Crystal record: TlInSn2Bi2 (Pm)

TlInSn2Bi2 was built from InSnBi (P3m1) by making a 1 + 1 superlattice of In and Tl (10-10) planes.

Our DFT code relaxed the cell in PBEsol, with our DFT code's soft PAW datasets, plane waves to 420 eV, Gaussian smearing of 0.1 eV. That geometry also served for the hybrid HSE06 (our DFT code). A copy was also relaxed with the machine-learned potential PET-OMAD-S.

Computing times, on virtual CPUs of a shared AMD EPYC server
Method | k-points | One run
PBEsol (our DFT code) | 10×6×4 | 2.3 min on 1 CPU
HSE06 (our DFT code) | 10×6×4 | 4.5 min on 6 CPUs
PET-OMAD-S | n/a | under 1 s on 1 CPU
One run is the wall time to compute the 6-atom cell from scratch, at fixed geometry with those k-points, plus any analysis of its bands, orbitals and charges, which differs between methods.

HSE06 tends to make a metal's bands too wide and its moments too large, so a GGA is often nearer to measurement. The density of states is a broadened average over interpolated bands, and can be 20% or more from the value at the Fermi level itself.

The crystal is monoclinic (Pm). Its primitive cell in JSON:
{"lattice_angstrom": [[-3.3746, 0.0, 0.0], [0.0, 0.0546, -5.9735], [0.0, -8.4175, 0.0805]], "species": ["Tl", "In", "Sn", "Sn", "Bi", "Bi"], "fractional": [[0.0, 0.9996, 0.9991], [0.5, 0.4994, 0.9979], [0.5, 0.8274, 0.327], [0.0, 0.3369, 0.3231], [0.0, 0.6667, 0.6571], [0.5, 0.17, 0.6519]]}

Formation energy (eV/atom): PBEsol gives 0.023, PET-OMAD-S gives 0.023
Volume per atom (Å³): PBEsol gives 28.28, PET-OMAD-S gives 28.36
Density of states within 0.4 eV of E_F (states/eV per atom): PBEsol gives 0.48, HSE06 gives 0.41

It has no band gap in PBEsol, and the states at the Fermi level are mainly Sn p and Bi p. It has none in HSE06 either. With 14×8×6 k-points in place of 10×6×4, PBEsol gives a density of states within 0.4 eV of E_F of 0.52 states/eV per atom. r2SCAN in the program VASP has no result, as its relaxation didn't settle in 14 steps. mBEEF in the program VASP has no result, as its relaxation didn't settle in 14 steps.

At 0 K, PBEsol finds a vibration that is very soft or unstable. In PBEsol it is unstable against its elements.